Relaxed structures: InGaSe3

Sheets with different numbers of (010) layers were taken from layered InGaSe3, stacked as in the bulk. Indices refer to the conventional cell of the ordered crystal (Cmc21). Each sheet stands free in vacuum, and its atoms and in-plane lattice relaxed.

InGaSe3 (Cmc21), relaxed in r2SCAN+D3(BJ):
{"group": "Cmc2_1", "cell": {"a": 3.929, "b": 20.231, "c": 6.446}, "sites": [["Ga", "4a", 0, 0.383, 0.9407], ["In", "4a", 0, 0.1655, 0.9995], ["Se", "4a", 0, 0.0635, 0.2907], ["Se", "4a", 0, 0.2778, 0.7537], ["Se", "4a", 0, 0.3991, 0.3041]]}

InGaSe3 (Cmc21), relaxed in rVV10:
{"group": "Cmc2_1", "cell": {"a": 4.024, "b": 20.257, "c": 6.576}, "sites": [["Ga", "4a", 0, 0.3857, 0.9419], ["In", "4a", 0, 0.1641, 0.9973], ["Se", "4a", 0, 0.0597, 0.2903], ["Se", "4a", 0, 0.2785, 0.7534], ["Se", "4a", 0, 0.403, 0.3059]]}

InGaSe3 (Cmc21), relaxed in r2SCAN+rVV10:
{"group": "Cmc2_1", "cell": {"a": 3.93, "b": 20.217, "c": 6.448}, "sites": [["Ga", "4a", 0, 0.383, 0.9408], ["In", "4a", 0, 0.1654, 0.9995], ["Se", "4a", 0, 0.0632, 0.2906], ["Se", "4a", 0, 0.2777, 0.7536], ["Se", "4a", 0, 0.3994, 0.3043]]}

A sheet of InGaSe3 (Cmc21), 1 layer, relaxed in r2SCAN+D3(BJ):
10
Lattice="6.4624 0 0 0 3.9182 0 0 0 20.7107" pbc="T T F"
Se 5.118 0 6.585
Se 1.96 1.959 7.328
Ga 6.082 1.959 7.68
In 3.228 0 8.638
Se 4.865 1.959 9.801
Se 1.634 0 10.91
In 6.459 1.959 12.073
Ga 2.851 0 13.03
Se 5.191 0 13.383
Se 1.887 1.959 14.126

A sheet of InGaSe3 (Cmc21), 1 layer, relaxed in rVV10:
10
Lattice="6.5881 0 0 0 3.9989 0 0 0 20.7107" pbc="T T F"
Se 5.213 0 6.508
Se 2.008 1.999 7.242
Ga 6.209 1.999 7.626
In 3.279 0 8.604
Se 4.958 1.999 9.79
Se 1.664 0 10.921
In 6.573 1.999 12.107
Ga 2.915 0 13.085
Se 5.302 0 13.469
Se 1.919 1.999 14.203

A sheet of InGaSe3 (Cmc21), 1 layer, relaxed in r2SCAN+rVV10:
10
Lattice="6.4609 0 0 0 3.9155 0 0 0 20.7107" pbc="T T F"
Se 5.117 0 6.588
Se 1.961 1.958 7.325
Ga 6.082 1.958 7.686
In 3.227 0 8.636
Se 4.862 1.958 9.805
Se 1.632 0 10.905
In 6.458 1.958 12.075
Ga 2.851 0 13.025
Se 5.191 0 13.386
Se 1.886 1.958 14.123

A sheet of InGaSe3 (Cmc21), 2 layers, relaxed in r2SCAN+D3(BJ):
20
Lattice="6.4546 0 0 0 3.9235 0 0 0 30.8392" pbc="T T F"
Se 5.11 0 6.589
Se 1.959 1.962 7.335
Ga 6.073 1.962 7.683
In 3.223 0 8.644
Se 4.859 1.962 9.804
Se 1.638 0 10.921
In 6.452 1.962 12.072
Ga 2.846 0 13.048
Se 5.189 0 13.378
Se 1.878 1.962 14.134
Se 5.105 1.962 16.705
Se 1.962 0 17.461
Ga 6.074 0 17.791
In 3.225 1.962 18.768
Se 4.865 0 19.918
Se 1.632 1.962 21.035
In 6.45 0 22.195
Ga 2.846 1.962 23.156
Se 5.186 1.962 23.504
Se 1.883 0 24.25

A sheet of InGaSe3 (Cmc21), 2 layers, relaxed in rVV10:
20
Lattice="6.583 0 0 0 4.0127 0 0 0 30.8392" pbc="T T F"
Se 5.207 0 6.514
Se 2.004 2.006 7.25
Ga 6.2 2.006 7.629
In 3.273 0 8.608
Se 4.951 2.006 9.792
Se 1.671 0 10.931
In 6.569 2.006 12.097
Ga 2.913 0 13.101
Se 5.307 0 13.458
Se 1.915 2.006 14.211
Se 5.206 2.006 16.628
Se 2.015 0 17.381
Ga 6.205 0 17.739
In 3.277 2.006 18.742
Se 4.963 0 19.908
Se 1.659 2.006 21.047
In 6.564 0 22.231
Ga 2.908 2.006 23.21
Se 5.296 2.006 23.589
Se 1.915 0 24.325

A sheet of InGaSe3 (Cmc21), 2 layers, relaxed in r2SCAN+rVV10:
20
Lattice="6.4546 0 0 0 3.9223 0 0 0 30.8392" pbc="T T F"
Se 5.11 0 6.591
Se 1.959 1.961 7.331
Ga 6.074 1.961 7.686
In 3.223 0 8.641
Se 4.857 1.961 9.806
Se 1.637 0 10.917
In 6.452 1.961 12.071
Ga 2.847 0 13.045
Se 5.191 0 13.382
Se 1.877 1.961 14.135
Se 5.104 1.961 16.704
Se 1.964 0 17.457
Ga 6.074 0 17.794
In 3.225 1.961 18.768
Se 4.865 0 19.922
Se 1.63 1.961 21.033
In 6.45 0 22.198
Ga 2.847 1.961 23.153
Se 5.187 1.961 23.508
Se 1.883 0 24.248
